Relaxed structures: Ca2CdI6

One point defect at a time was put into Ca2CdI6: Ca vacancy; I vacancy (next to 2 Ca and 1 Cd). The perfect cell has 27 atoms. Its lattice was held, and the atoms relaxed.

Ca2CdI6 (C2/m), relaxed in rVV10:
{"group": "C2/m", "cell": {"a": 15.768, "b": 4.419, "c": 10.318, "beta": 103.11}, "sites": [["Ca", "4i", 0.1649, 0.5, 0.3316], ["Cd", "2a", 0, 0, 0], ["I", "4i", 0.021, 0, 0.3032], ["I", "4i", 0.1376, 0.5, 0.0201], ["I", "4i", 0.1913, 0.5, 0.6429]]}

Ca2CdI6 (C2/m), relaxed in r2SCAN+rVV10:
{"group": "C2/m", "cell": {"a": 15.897, "b": 4.383, "c": 10.33, "beta": 103.97}, "sites": [["Ca", "4i", 0.1651, 0.5, 0.3309], ["Cd", "2a", 0, 0, 0], ["I", "4i", 0.0226, 0, 0.2986], ["I", "4i", 0.134, 0.5, 0.0208], ["I", "4i", 0.1925, 0.5, 0.6409]]}

A neutral Ca vacancy in Ca2CdI6 (C2/m), 27-atom cell, spin-polarized, relaxed in r2SCAN+D3(BJ):
26
Lattice="-7.9595 -6.587 -0.5367 7.9595 -6.587 0.5367 -3.1931 0 9.8561" pbc="T T T"
I 2.275 -2.196 0.383
I 2.075 -10.905 0.46
I 2.075 -6.661 0.46
I -8.579 -6.679 2.318
Ca -6.345 -8.783 2.892
I -0.76 -8.783 2.925
I -0.619 -4.299 2.855
I -4.28 -6.479 3.335
Ca 1.397 -10.953 3.505
Ca 1.397 -6.612 3.505
I 3.679 -4.499 3.871
I 3.295 -8.783 4.597
I -6.826 -8.783 5.973
I -7.323 -4.603 6.014
Ca -4.75 -6.49 6.402
I 0.637 -6.376 6.55
I -2.242 -13.026 6.854
I -2.677 -8.783 6.885
I -2.242 -4.54 6.854
Ca 3.21 -4.489 6.939
I -4.824 -2.196 8.918
Cd -10.976 -6.623 9.283
I -5.196 -11.064 9.46
I -5.196 -6.501 9.46
Cd -3.241 -8.783 9.839
Cd -3.016 -4.355 9.82

A neutral Ca vacancy in Ca2CdI6 (C2/m), 27-atom cell, spin-polarized, relaxed in rVV10:
26
Lattice="-7.862 -6.6284 -0.5908 7.862 -6.6284 0.5908 -3.0863 0 9.846" pbc="T T T"
I 2.262 -2.209 0.382
I 2.128 -10.976 0.457
I 2.128 -6.7 0.457
I -8.51 -6.707 2.315
I -0.648 -4.34 2.906
I -0.734 -8.838 2.989
I -4.159 -6.549 3.285
Ca 1.595 -2.209 3.449
Ca 1.438 -11.029 3.516
Ca 1.438 -6.646 3.516
I 3.703 -4.498 3.876
I 3.411 -8.838 4.55
I -6.758 -8.838 5.954
I -7.109 -4.559 5.989
Ca -4.648 -6.546 6.377
I 0.753 -6.489 6.58
I -2.227 -13.154 6.812
I -2.542 -8.838 6.832
I -2.227 -4.522 6.812
Ca 3.214 -4.501 6.968
I -4.843 -2.209 8.921
Cd -10.811 -6.654 9.211
I -5.144 -11.11 9.462
I -5.144 -6.566 9.462
Cd -3.119 -8.838 9.835
Cd -2.949 -4.393 9.802

A neutral Ca vacancy in Ca2CdI6 (C2/m), 27-atom cell, spin-polarized, relaxed in r2SCAN+rVV10:
26
Lattice="-7.9298 -6.5741 -0.5425 7.9298 -6.5741 0.5425 -3.1722 0 9.8306" pbc="T T T"
I 2.267 -2.191 0.378
I 2.075 -10.884 0.453
I 2.075 -6.647 0.453
I -8.554 -6.664 2.311
Ca -6.32 -8.765 2.881
I -0.759 -8.765 2.922
I -0.624 -4.293 2.854
I -4.25 -6.469 3.317
Ca 1.399 -10.932 3.495
Ca 1.399 -6.599 3.495
I 3.68 -4.488 3.86
I 3.301 -8.765 4.593
I -6.802 -8.765 5.959
I -7.287 -4.584 5.996
Ca -4.725 -6.474 6.383
I 0.643 -6.373 6.538
I -2.227 -13.008 6.834
I -2.227 -4.523 6.834
I -2.652 -8.765 6.862
Ca 3.205 -4.483 6.926
I -4.815 -2.191 8.898
Cd -10.932 -6.61 9.253
I -5.177 -11.04 9.441
I -5.177 -6.49 9.441
Cd -3.219 -8.765 9.813
Cd -3.002 -4.347 9.795

A neutral I vacancy (next to 2 Ca and 1 Cd) in Ca2CdI6 (C2/m), 27-atom cell, spin-polarized, relaxed in r2SCAN+D3(BJ):
26
Lattice="-7.9595 -6.587 -0.5367 7.9595 -6.587 0.5367 -3.1931 0 9.8561" pbc="T T T"
I 2.158 -11.14 0.311
I 2.158 -6.425 0.311
Cd 0.025 -8.783 0.361
I 2.018 -2.196 0.362
I -8.547 -6.566 2.442
Ca -6.275 -4.522 2.79
I -0.588 -4.412 2.978
Ca 1.684 -6.456 3.326
I -4.162 -6.666 3.392
Ca 1.55 -2.196 3.459
I 3.659 -8.783 3.77
I 3.797 -4.313 3.929
I -6.957 -4.39 5.838
I -6.965 -8.783 6.002
I 1.002 -6.589 6.375
Ca -4.786 -10.959 6.492
Ca -4.786 -6.607 6.492
I -2.645 -4.374 6.826
Ca 3.15 -8.783 6.904
I -2.663 -8.783 7.068
I 5.314 -6.605 7.363
I -5.266 -2.196 9.461
I -5.269 -11.048 9.558
I -5.269 -6.517 9.558
Cd -3.205 -4.393 9.804
Cd 4.755 -6.585 10.341

A neutral I vacancy (next to 2 Ca and 1 Cd) in Ca2CdI6 (C2/m), 27-atom cell, spin-polarized, relaxed in rVV10:
26
Lattice="-7.862 -6.6284 -0.5908 7.862 -6.6284 0.5908 -3.0863 0 9.846" pbc="T T T"
I 2.199 -11.18 0.33
Cd -0.03 -8.838 0.336
I 2.199 -6.496 0.33
I 2.06 -2.209 0.367
I -8.459 -6.604 2.429
Ca -6.141 -4.58 2.774
I -0.597 -4.443 3.02
I -4.023 -6.729 3.359
Ca 1.721 -6.467 3.364
Ca 1.557 -2.209 3.475
I 3.677 -8.838 3.789
I 3.839 -4.319 3.95
I -6.869 -4.416 5.819
I -6.883 -8.838 5.976
I 0.993 -6.631 6.409
Ca -4.687 -11.021 6.471
Ca -4.687 -6.655 6.471
I -2.525 -4.408 6.777
Ca 3.155 -8.838 6.938
I -2.539 -8.838 6.966
I 5.337 -6.64 7.368
I -5.197 -2.209 9.449
I -5.253 -11.132 9.542
I -5.253 -6.543 9.542
Cd -3.098 -4.434 9.791
Cd 4.764 -6.613 10.382

A neutral I vacancy (next to 2 Ca and 1 Cd) in Ca2CdI6 (C2/m), 27-atom cell, spin-polarized, relaxed in r2SCAN+rVV10:
26
Lattice="-7.9298 -6.5741 -0.5425 7.9298 -6.5741 0.5425 -3.1722 0 9.8306" pbc="T T T"
I 2.157 -11.111 0.305
I 2.157 -6.42 0.305
Cd 0.024 -8.765 0.368
I 2.023 -2.191 0.356
I -8.522 -6.557 2.427
Ca -6.26 -4.502 2.777
I -0.592 -4.4 2.969
Ca 1.67 -6.455 3.32
I -4.14 -6.644 3.375
Ca 1.552 -2.191 3.449
I 3.663 -8.765 3.765
I 3.79 -4.313 3.918
I -6.935 -4.381 5.827
I -6.942 -8.765 5.982
I 0.995 -6.576 6.37
Ca -4.763 -10.937 6.471
Ca -4.763 -6.593 6.471
I -2.618 -4.366 6.806
Ca 3.146 -8.765 6.892
I -2.639 -8.765 7.053
I 5.311 -6.591 7.349
I -5.243 -2.191 9.44
I -5.245 -11.02 9.536
I -5.245 -6.51 9.536
Cd -3.182 -4.385 9.779
Cd 4.748 -6.572 10.322
